NbNi3 (R-3m)

NbNi3 was built from TaNi3 (I4/mmm) by replacing Ta by Nb, then relaxing it anew from a structure of space group R-3m.

The geometry is from r2SCAN (VASP, 450 eV cutoff) under symmetry constraints. Values from PBEsol (VASP), the machine-learned potential SevenNet-l3i5 and SOGGA11 (VASP) follow a separate relaxation.

Computing times, on virtual CPUs of a shared Intel Xeon server
Method | k-points | One run
r2SCAN (VASP) | 7×7×7 | not given
r2SCAN (GPAW) | 7×7×7 | 14 min on 8 CPUs
PBEsol (VASP) | 7×7×7 | not given
SOGGA11 (VASP) | 7×7×7 | not given
LAK (VASP) | 7×7×7 | not given
SevenNet-l3i5 | n/a | under 1 s on 1 CPU
One run is the wall time to compute the 12-atom cell from scratch, at fixed geometry with those k-points, plus any analysis of its bands, orbitals and charges, which differs between methods.

The properties listed below are for a state with no moment on Ni. SOGGA11 is a GGA of the Minnesota family, which keeps the gradient expansion to second order and was otherwise fitted to molecules. The density of states is a broadened average over interpolated bands, and can be 20% or more from the value at the Fermi level itself.

The crystal is trigonal (R-3m). Its primitive cell in POSCAR format:
NbNi3
1.0
2.5463 4.4103 0
-2.5463 4.4103 0
0 -2.9402 6.449
Ni Nb
9 3
Direct
0.5 0.5 0
0 0.5 0
0.5 0 0
0.72 0.2342 0.6742
0.28 0.7658 0.3258
0.72 0.72 0.6742
0.28 0.28 0.3258
0.2342 0.72 0.6742
0.7658 0.28 0.3258
0 0 0
0.2174 0.2174 0.6522
0.7826 0.7826 0.3478

Formation energy (eV/atom): r2SCAN gives −0.244, PBEsol gives −0.290, SevenNet-l3i5 gives −0.258, SOGGA11 gives −0.245
Volume per atom (Å³): r2SCAN gives 12.07, PBEsol gives 11.91, SevenNet-l3i5 gives 12.38, SOGGA11 gives 12.97
Bulk modulus (GPa): SevenNet-l3i5 gives 211
Density of states within 0.4 eV of E_F (states/eV per atom): r2SCAN gives 0.77, PBEsol gives 0.83, SOGGA11 gives 0.93

It has no band gap in r2SCAN, and the states at the Fermi level are mainly Ni d and Nb d.

At 0 K, SevenNet-l3i5 finds no imaginary vibration in a supercell of 48 atoms. In r2SCAN another structure, of space group I4/mmm, lies 37 meV/atom lower.